Relaxed structures: Bi2Pd

One point defect at a time was put into Bi2Pd: Pd vacancy; Bi vacancy; Pd-on-Bi antisite. The perfect cell has 24 atoms. Its lattice was held, and the atoms relaxed.

Bi2Pd (Fm-3m), relaxed in r2SCAN (our DFT code):
{"group": "Fm-3m", "cell": {"a": 6.807}, "sites": [["Bi", "8c", 0.25, 0.25, 0.25], ["Pd", "4a", 0, 0, 0]]}

Bi2Pd (Fm-3m), relaxed in PBEsol (our DFT code):
{"group": "Fm-3m", "cell": {"a": 6.747}, "sites": [["Bi", "8c", 0.25, 0.25, 0.25], ["Pd", "4a", 0, 0, 0]]}

Bi2Pd (Fm-3m), relaxed in LDA (VASP):
{"group": "Fm-3m", "cell": {"a": 6.708}, "sites": [["Bi", "8c", 0.25, 0.25, 0.25], ["Pd", "4a", 0, 0, 0]]}

Bi2Pd (Fm-3m), relaxed in optB88-vdW (CP2K):
{"group": "Fm-3m", "cell": {"a": 6.945}, "sites": [["Bi", "8c", 0.25, 0.25, 0.25], ["Pd", "4a", 0, 0, 0]]}

A neutral Pd vacancy in Bi2Pd (Fm-3m), 24-atom cell, relaxed in r2SCAN (our DFT code):
{"group": "Fm-3m", "cell": {"a": 13.613}, "sites": [["Bi", "32f", 0.1241, 0.1241, 0.1241], ["Bi", "32f", 0.1262, 0.1262, 0.3738], ["Pd", "4b", 0, 0, 0.5], ["Pd", "24d", 0, 0.25, 0.25]]}

A neutral Pd vacancy in Bi2Pd (Fm-3m), 24-atom cell, relaxed in PBEsol (our DFT code):
{"group": "Fm-3m", "cell": {"a": 13.494}, "sites": [["Bi", "32f", 0.1238, 0.1238, 0.1238], ["Bi", "32f", 0.1261, 0.1261, 0.3739], ["Pd", "4b", 0, 0, 0.5], ["Pd", "24d", 0, 0.25, 0.25]]}

A neutral Pd vacancy in Bi2Pd (Fm-3m), 24-atom cell, relaxed in optB88-vdW (CP2K):
{"group": "Fm-3m", "cell": {"a": 13.889}, "sites": [["Bi", "32f", 0.1238, 0.1238, 0.1238], ["Bi", "32f", 0.1261, 0.1261, 0.3739], ["Pd", "4b", 0, 0, 0.5], ["Pd", "24d", 0, 0.25, 0.25]]}

A neutral Bi vacancy in Bi2Pd (Fm-3m), 24-atom cell, relaxed in r2SCAN (our DFT code):
{"group": "F-43m", "cell": {"a": 13.613}, "sites": [["Bi", "4b", 0, 0, 0.5], ["Bi", "4c", 0.25, 0.25, 0.25], ["Bi", "4d", 0.25, 0.25, 0.75], ["Bi", "24f", 0, 0, 0.2405], ["Bi", "24g", 0.0012, 0.25, 0.75], ["Pd", "16e", 0.1244, 0.1244, 0.6244], ["Pd", "16e", 0.1285, 0.1285, 0.1285]]}

A neutral Bi vacancy in Bi2Pd (Fm-3m), 24-atom cell, relaxed in PBEsol (our DFT code):
{"group": "F-43m", "cell": {"a": 13.494}, "sites": [["Bi", "4b", 0, 0, 0.5], ["Bi", "4c", 0.25, 0.25, 0.25], ["Bi", "4d", 0.25, 0.25, 0.75], ["Bi", "24f", 0, 0, 0.2404], ["Bi", "24g", 0.0012, 0.25, 0.75], ["Pd", "16e", 0.1244, 0.1244, 0.6244], ["Pd", "16e", 0.1283, 0.1283, 0.1283]]}

A neutral Bi vacancy in Bi2Pd (Fm-3m), 24-atom cell, relaxed in optB88-vdW (CP2K):
{"group": "F-43m", "cell": {"a": 13.889}, "sites": [["Bi", "4b", 0, 0, 0.5], ["Bi", "4c", 0.25, 0.25, 0.25], ["Bi", "4d", 0.25, 0.25, 0.75], ["Bi", "24f", 0, 0, 0.2391], ["Bi", "24g", 0.0019, 0.25, 0.75], ["Pd", "16e", 0.1238, 0.1238, 0.6238], ["Pd", "16e", 0.1282, 0.1282, 0.1282]]}

A neutral Pd-on-Bi antisite in Bi2Pd (Fm-3m), 24-atom cell, relaxed in r2SCAN (our DFT code):
{"group": "F-43m", "cell": {"a": 13.613}, "sites": [["Bi", "4b", 0, 0, 0.5], ["Bi", "4c", 0.25, 0.25, 0.25], ["Bi", "4d", 0.25, 0.25, 0.75], ["Bi", "24f", 0, 0, 0.2351], ["Bi", "24g", 0.0016, 0.25, 0.75], ["Pd", "4a", 0, 0, 0], ["Pd", "16e", 0.1248, 0.1248, 0.6248], ["Pd", "16e", 0.1279, 0.1279, 0.1279]]}

A neutral Pd-on-Bi antisite in Bi2Pd (Fm-3m), 24-atom cell, relaxed in PBEsol (our DFT code):
{"group": "F-43m", "cell": {"a": 13.494}, "sites": [["Bi", "4b", 0, 0, 0.5], ["Bi", "4c", 0.25, 0.25, 0.25], ["Bi", "4d", 0.25, 0.25, 0.75], ["Bi", "24f", 0, 0, 0.2352], ["Bi", "24g", 0.0016, 0.25, 0.75], ["Pd", "4a", 0, 0, 0], ["Pd", "16e", 0.1248, 0.1248, 0.6248], ["Pd", "16e", 0.1277, 0.1277, 0.1277]]}

A neutral Pd-on-Bi antisite in Bi2Pd (Fm-3m), 24-atom cell, relaxed in LDA (VASP):
{"group": "F-43m", "cell": {"a": 13.416}, "sites": [["Bi", "4b", 0, 0, 0.5], ["Bi", "4c", 0.25, 0.25, 0.25], ["Bi", "4d", 0.25, 0.25, 0.75], ["Bi", "24f", 0, 0, 0.2346], ["Bi", "24g", 0.0016, 0.25, 0.75], ["Pd", "4a", 0, 0, 0], ["Pd", "16e", 0.1248, 0.1248, 0.6248], ["Pd", "16e", 0.1277, 0.1277, 0.1277]]}

A neutral Pd-on-Bi antisite in Bi2Pd (Fm-3m), 24-atom cell, relaxed in optB88-vdW (CP2K):
{"group": "F-43m", "cell": {"a": 13.889}, "sites": [["Bi", "4b", 0, 0, 0.5], ["Bi", "4c", 0.25, 0.25, 0.25], ["Bi", "4d", 0.25, 0.25, 0.75], ["Bi", "24f", 0, 0, 0.2347], ["Bi", "24g", 0.0021, 0.25, 0.75], ["Pd", "4a", 0, 0, 0], ["Pd", "16e", 0.1241, 0.1241, 0.6241], ["Pd", "16e", 0.1275, 0.1275, 0.1275]]}
